Computed properties of Pt2CuIn (Fm-3m)

Pt2CuIn was modelled from Pt2CuZn (Fm-3m) by replacing Zn by In.

We optimised the atoms and lattice with plane-wave r2SCAN in our DFT code, keeping the symmetry. For comparison we relaxed it with the hybrid HSE06 (our DFT code).

Computing times, on virtual CPUs of a shared Intel Xeon server
Method | k-points | One run
r2SCAN (our DFT code) | 10×10×10 | 33 s on 1 CPU
r2SCAN (VASP) | 10×10×10 | not given
r2SCAN+D3(BJ)-ATM (our DFT code) | 10×10×10 | 22 s on 1 CPU
HSE06 (our DFT code) | 8×8×8 | 49 s on 4 CPUs
HSEsol (our DFT code) | 8×8×8 | 44 s on 4 CPUs
One run is the wall time to compute the 4-atom cell from scratch, at fixed geometry with those k-points, plus any analysis of its bands, orbitals and charges, which differs between methods.

A machine-learned potential finds that this structure, once disturbed, distorts and gains at least 77 meV per atom. The plasma energy is the unscreened one, from the bands' slopes on the Fermi surface, which was sampled on a fine grid of its own, and not on the k-mesh. It is not the plasmon's energy, which is shifted by transitions between bands. Among metals that have been measured, Drude fits to optical data mostly come within 10% of such values for simple and noble metals. They are up to about 40% lower for transition metals and their compounds, and lower still for strongly correlated ones. Spin-orbit coupling can matter with Pt: in tests on metals with 5d elements, it lowered the plasma energy by 5% typically and 17% at most. The product ρλ of resistivity and mean free path follows from the Fermi surface alone, which was sampled on a fine grid of its own, and not on the k-mesh. It assumes one mean free path λ for all electrons, and gives neither ρ nor λ by itself. The smaller it is, the less resistivity a thin film's or wire's surfaces add. As a guide to real films it is rough: among metals that have been measured, fits to resistivity against thickness match it for some, and are larger for most, at times tenfold. Spin-orbit coupling can matter with Pt: in tests on W and Pt, it raised ρλ by 10 to 25%. HSE06 tends to make a metal's bands too wide and its moments too large, so a GGA is often nearer to measurement.

The crystal is cubic (Fm-3m). Its primitive cell in extended XYZ format, in Å:
4
Lattice="0 3.1422 3.1422 3.1422 0 3.1422 3.1422 3.1422 0" pbc="T T T"
Cu 0 0 0
In 3.142 3.142 3.142
Pt 1.571 1.571 1.571
Pt 4.713 4.713 4.713

Formation energy (eV/atom): r2SCAN gives −0.360, HSE06 gives −0.456
Volume per atom (Å³): r2SCAN gives 15.51, HSE06 gives 15.57
Drude plasma energy (mean over directions), in eV: r2SCAN gives 7.25
Resistivity times mean free path, ρλ (mean over directions), in 10⁻¹⁶ Ω m²: r2SCAN gives 8.40

It has no band gap in r2SCAN. It has none in HSE06 or HSEsol either.

At 0 K, PBEsol in our DFT code finds it unstable against strain.